Relaxed structures from a DFT study of Zr on B's site in BAs (F-43m); Zr relaxed off the site

They can include metastable forms, forms that only their symmetry keeps from distorting, and reference structures, such as a clean host or a free molecule. Many lattices were held, and may come from another functional.

A supercell with the defect (32 As, 31 B and 1 Zr atoms, charge +1), relaxed in r2SCAN:
64
Lattice="0 9.573 0 -9.573 0 0 0 0 9.573" pbc="T T T"
B -7.224 7.224 0.006
Zr -0.588 0.587 0.589
As -3.596 1.171 1.172
As -5.932 3.63 1.189
As -1.172 3.596 1.172
As -3.63 5.932 1.189
As -8.361 5.971 1.199
As -5.971 8.361 1.198
As -8.008 1.371 1.372
As -1.372 8.008 1.372
B -9.514 2.423 2.423
B -4.765 2.39 2.391
B -7.162 4.786 2.394
B -2.391 4.765 2.391
B -4.787 7.161 2.394
B -2.423 9.513 2.423
B -9.541 7.074 2.475
B -7.075 9.541 2.475
As -5.932 1.188 3.631
As -1.172 1.171 3.596
As -8.356 3.622 3.623
As -3.584 3.584 3.584
As -1.189 5.932 3.631
As -5.985 5.985 3.603
As -8.366 8.365 3.6
As -3.622 8.356 3.623
B -7.162 2.393 4.787
B -2.391 2.39 4.765
B -9.559 4.808 4.809
B -4.784 4.784 4.784
B -7.181 7.181 4.808
B -2.394 7.161 4.787
B -9.558 9.557 4.792
B -4.809 9.558 4.809
As -3.63 1.188 5.933
As -1.189 3.63 5.933
As -8.361 1.198 5.971
As -5.985 3.603 5.985
As -8.386 6.015 6.016
As -3.603 5.985 5.985
As -6.016 8.385 6.016
As -1.198 8.361 5.971
B -9.541 2.474 7.075
B -2.474 9.541 7.075
B -7.225 0.005 7.225
B -4.787 2.393 7.162
B -7.181 4.808 7.181
B -2.394 4.786 7.162
B -4.808 7.181 7.181
B -0.006 7.224 7.225
As -1.371 1.371 8.009
As -5.971 1.198 8.361
As -8.366 3.6 8.366
As -3.623 3.622 8.356
As -6.016 6.015 8.386
As -1.198 5.971 8.361
As -3.6 8.365 8.366
As -8.491 8.49 8.491
B -2.423 2.423 9.514
B -7.075 2.474 9.541
B -2.474 7.074 9.541
B -9.558 4.791 9.558
B -4.809 4.808 9.559
B -4.791 9.557 9.558

A supercell with the defect (108 As, 107 B and 1 Zr atoms, charge +1), relaxed in r2SCAN:
216
Lattice="0 14.3596 0 -14.3596 0 0 0 0 14.3596" pbc="T T T"
B -9.566 0.004 0.004
B -9.586 9.587 0.002
B -0.004 9.567 0.003
B -12.008 12.008 0.016
Zr -0.572 0.581 0.571
As -8.368 1.198 1.198
As -3.6 1.168 1.171
As -5.977 3.587 1.189
As -1.169 3.601 1.169
As -10.695 3.659 1.194
As -13.152 5.99 1.195
As -8.355 5.999 1.197
As -3.587 5.977 1.189
As -10.764 8.375 1.2
As -5.998 8.355 1.197
As -1.198 8.368 1.198
As -13.155 10.749 1.206
As -3.658 10.696 1.196
As -8.375 10.763 1.2
As -10.749 13.154 1.205
As -5.99 13.152 1.195
As -12.78 1.376 1.375
As -1.372 12.786 1.371
B -14.301 2.419 2.418
B -9.55 2.401 2.399
B -4.776 2.39 2.39
B -11.947 4.802 2.39
B -7.168 4.786 2.391
B -2.39 4.776 2.39
B -14.356 7.176 2.392
B -9.564 7.182 2.394
B -4.786 7.169 2.391
B -11.958 9.561 2.401
B -7.181 9.564 2.394
B -2.4 9.55 2.4
B -4.802 11.947 2.391
B -9.56 11.958 2.401
B -2.421 14.297 2.42
B -7.176 14.356 2.393
B -14.334 11.846 2.492
B -11.847 14.331 2.492
As -5.978 1.188 3.587
As -1.171 1.168 3.6
As -13.137 3.619 3.618
As -8.361 3.594 3.594
As -3.583 3.582 3.583
As -10.759 5.991 3.597
As -5.978 5.978 3.59
As -1.189 5.977 3.587
As -13.159 8.366 3.598
As -8.375 8.375 3.596
As -3.595 8.36 3.594
As -10.764 10.763 3.594
As -5.991 10.758 3.597
As -13.149 13.147 3.607
As -3.619 13.135 3.619
As -8.367 13.158 3.598
As -10.696 1.196 3.658
As -1.196 10.696 3.657
B -11.948 2.392 4.801
B -7.168 2.393 4.785
B -2.39 2.39 4.775
B -14.351 4.799 4.798
B -9.564 4.788 4.787
B -4.782 4.782 4.781
B -11.958 7.181 4.793
B -7.176 7.177 4.786
B -2.392 7.169 4.785
B -14.353 9.53 4.827
B -9.571 9.571 4.793
B -4.788 9.564 4.787
B -2.391 11.947 4.802
B -11.955 11.955 4.8
B -7.18 11.958 4.793
B -14.341 14.341 4.8
B -9.53 14.352 4.827
B -4.799 14.351 4.799
As -13.153 1.195 5.989
As -8.356 1.197 5.999
As -3.588 1.188 5.977
As -10.759 3.598 5.991
As -5.978 3.59 5.978
As -1.189 3.587 5.977
As -13.156 5.994 5.993
As -8.373 5.985 5.985
As -3.59 5.978 5.978
As -10.768 8.38 5.991
As -5.986 8.372 5.985
As -1.197 8.355 5.998
As -13.16 10.76 5.995
As -8.38 10.767 5.991
As -3.598 10.758 5.991
As -10.761 13.159 5.995
As -5.994 13.156 5.993
As -1.196 13.152 5.99
B -14.356 2.394 7.175
B -9.564 2.396 7.181
B -4.786 2.393 7.168
B -11.958 4.794 7.18
B -7.176 4.787 7.176
B -2.392 4.786 7.168
B -14.356 7.188 7.186
B -9.57 7.183 7.181
B -4.787 7.177 7.176
B -11.962 9.576 7.192
B -7.182 9.571 7.182
B -2.394 9.564 7.181
B -14.357 11.961 7.185
B -9.576 11.963 7.192
B -4.793 11.958 7.18
B -11.961 14.357 7.185
B -7.187 14.356 7.186
B -2.393 14.356 7.176
As -10.764 1.199 8.374
As -5.999 1.197 8.355
As -1.198 1.198 8.367
As -13.159 3.599 8.365
As -8.375 3.596 8.375
As -3.594 3.594 8.36
As -10.768 5.992 8.379
As -5.985 5.985 8.373
As -1.197 5.999 8.354
As -13.164 8.387 8.387
As -8.38 8.38 8.38
As -3.596 8.375 8.375
As -10.775 10.775 8.391
As -5.992 10.767 8.38
As -1.2 10.763 8.374
As -13.163 13.163 8.379
As -8.388 13.163 8.387
As -3.599 13.158 8.366
B -2.399 2.401 9.549
B -14.352 4.829 9.528
B -4.828 14.352 9.529
B -9.586 0.003 9.585
B -0.004 0.004 9.565
B -11.958 2.402 9.559
B -7.181 2.396 9.564
B -9.57 4.794 9.57
B -4.787 4.788 9.563
B -11.962 7.194 9.575
B -7.182 7.183 9.57
B -2.394 7.182 9.563
B -9.578 9.578 9.577
B -4.793 9.571 9.57
B -0.002 9.587 9.585
B -11.975 11.976 9.59
B -7.193 11.963 9.575
B -2.401 11.958 9.56
As -13.155 1.206 10.748
As -3.658 1.196 10.696
As -1.194 3.659 10.695
As -1.206 13.154 10.749
As -8.375 1.199 10.763
As -10.763 3.595 10.763
As -5.991 3.598 10.758
As -13.159 5.996 10.759
As -8.38 5.992 10.767
As -3.597 5.991 10.758
As -10.775 8.392 10.775
As -5.991 8.38 10.767
As -1.2 8.375 10.763
As -13.179 10.796 10.796
As -8.392 10.775 10.775
As -3.595 10.763 10.763
As -10.796 13.179 10.796
As -5.996 13.159 10.76
B -14.331 2.494 11.844
B -2.493 14.331 11.846
B -4.802 2.392 11.947
B -2.391 4.802 11.947
B -12.007 0.017 12.006
B -9.56 2.402 11.958
B -11.954 4.801 11.954
B -7.18 4.794 11.958
B -14.356 7.186 11.96
B -9.575 7.194 11.962
B -4.793 7.181 11.958
B -11.975 9.591 11.975
B -7.193 9.576 11.962
B -2.401 9.561 11.958
B -9.59 11.976 11.975
B -4.8 11.955 11.954
B -0.016 12.008 12.007
B -7.185 14.357 11.96
As -1.375 1.376 12.779
As -13.148 3.608 13.148
As -3.619 3.619 13.136
As -3.608 13.147 13.149
As -10.749 1.206 13.154
As -5.99 1.195 13.152
As -8.366 3.599 13.158
As -10.76 5.996 13.159
As -5.994 5.994 13.155
As -1.195 5.99 13.152
As -13.163 8.38 13.163
As -8.387 8.387 13.164
As -3.599 8.366 13.158
As -1.206 10.749 13.155
As -10.796 10.796 13.178
As -5.996 10.76 13.159
As -8.38 13.163 13.163
As -13.272 13.27 13.271
B -2.418 2.419 14.3
B -11.845 2.494 14.331
B -14.34 4.802 14.339
B -2.492 11.846 14.333
B -4.8 14.341 14.34
B -7.176 2.394 14.355
B -9.529 4.829 14.352
B -4.798 4.799 14.35
B -11.96 7.186 14.356
B -7.186 7.188 14.356
B -2.393 7.176 14.355
B -4.827 9.53 14.353
B -7.185 11.961 14.356

A supercell with the defect (32 As, 31 B and 1 Zr atoms, charge +1), relaxed in HSE06 with r2SCAN's correction to the forces for the k-mesh:
64
Lattice="0 9.5368 0 -9.5368 0 0 0 0 9.5368" pbc="T T T"
B -7.197 7.199 0.002
Zr -0.592 0.594 0.591
As -3.583 1.165 1.165
As -5.91 3.615 1.183
As -1.167 3.581 1.165
As -8.329 5.947 1.192
As -3.617 5.908 1.182
As -5.949 8.327 1.192
As -7.976 1.366 1.366
As -1.369 7.974 1.367
B -9.476 2.414 2.409
B -4.745 2.381 2.377
B -2.379 4.748 2.377
B -7.132 4.768 2.381
B -4.766 7.135 2.381
B -2.411 9.478 2.408
B -9.501 7.049 2.463
B -7.047 9.504 2.463
As -5.91 1.183 3.615
As -1.167 1.165 3.581
As -8.324 3.607 3.607
As -3.571 3.569 3.569
As -1.184 5.908 3.615
As -5.963 5.961 3.588
As -8.334 8.333 3.585
As -3.609 8.323 3.607
B -2.379 2.381 4.743
B -7.132 2.385 4.764
B -9.52 4.791 4.788
B -4.764 4.766 4.762
B -2.382 7.135 4.764
B -7.152 7.154 4.786
B -9.52 9.522 4.77
B -4.789 9.522 4.787
As -8.329 1.192 5.947
As -3.616 1.183 5.908
As -1.184 3.615 5.908
As -1.194 8.327 5.947
As -5.962 3.588 5.961
As -8.354 5.993 5.993
As -3.59 5.961 5.961
As -5.994 8.353 5.992
B -9.501 2.466 7.045
B -2.464 9.504 7.045
B -4.766 2.385 7.13
B -7.152 4.79 7.15
B -2.383 4.768 7.13
B -4.788 7.154 7.15
B -7.196 0.006 7.195
B -0.004 7.199 7.195
As -1.367 1.366 7.975
As -5.949 1.193 8.327
As -8.334 3.586 8.332
As -3.609 3.607 8.322
As -1.194 5.947 8.327
As -3.587 8.332 8.332
As -5.994 5.993 8.353
As -8.463 8.463 8.462
B -2.411 2.414 9.474
B -7.047 2.467 9.499
B -9.52 4.775 9.518
B -4.789 4.791 9.518
B -2.465 7.049 9.499
B -4.772 9.522 9.518

A supercell with the defect (32 As, 31 B and 1 Zr atoms, charge +1), relaxed in PBEsol with r2SCAN's correction to the forces for the k-mesh:
64
Lattice="0 9.5552 0 -9.5552 0 0 0 0 9.5552" pbc="T T T"
B -7.216 7.219 0
Zr -0.614 0.618 0.613
As -3.589 1.167 1.167
As -5.921 3.621 1.185
As -1.168 3.587 1.166
As -3.622 5.919 1.185
As -8.343 5.959 1.192
As -5.959 8.342 1.193
As -7.989 1.363 1.366
As -1.365 7.989 1.363
B -9.495 2.415 2.411
B -4.754 2.385 2.381
B -7.145 4.777 2.385
B -2.383 4.755 2.381
B -4.773 7.147 2.385
B -2.412 9.497 2.41
B -9.517 7.062 2.466
B -7.059 9.518 2.468
As -5.92 1.185 3.622
As -1.168 1.167 3.587
As -8.34 3.614 3.614
As -3.577 3.575 3.576
As -1.187 5.919 3.62
As -5.974 5.972 3.595
As -8.349 8.348 3.591
As -3.614 8.337 3.612
B -7.146 2.389 4.773
B -2.383 2.385 4.753
B -9.536 4.802 4.798
B -4.772 4.774 4.77
B -2.387 7.147 4.772
B -7.165 7.168 4.796
B -9.537 9.539 4.779
B -4.798 9.538 4.797
As -3.623 1.185 5.919
As -1.187 3.621 5.919
As -8.343 1.193 5.958
As -5.974 3.596 5.972
As -8.37 6.008 6.008
As -3.597 5.972 5.972
As -1.195 8.342 5.958
As -6.008 8.369 6.006
B -4.774 2.39 7.144
B -9.517 2.47 7.058
B -2.387 4.777 7.144
B -2.47 9.518 7.057
B -7.215 0.004 7.213
B -7.166 4.799 7.164
B -4.798 7.167 7.163
B -0.002 7.22 7.215
As -1.367 1.363 7.988
As -5.96 1.193 8.341
As -8.35 3.591 8.348
As -3.615 3.615 8.338
As -1.194 5.959 8.341
As -3.593 8.348 8.347
As -6.009 6.007 8.368
As -8.496 8.498 8.494
B -2.413 2.415 9.493
B -7.06 2.47 9.515
B -9.537 4.783 9.535
B -4.8 4.802 9.534
B -2.468 7.062 9.515
B -4.781 9.539 9.535
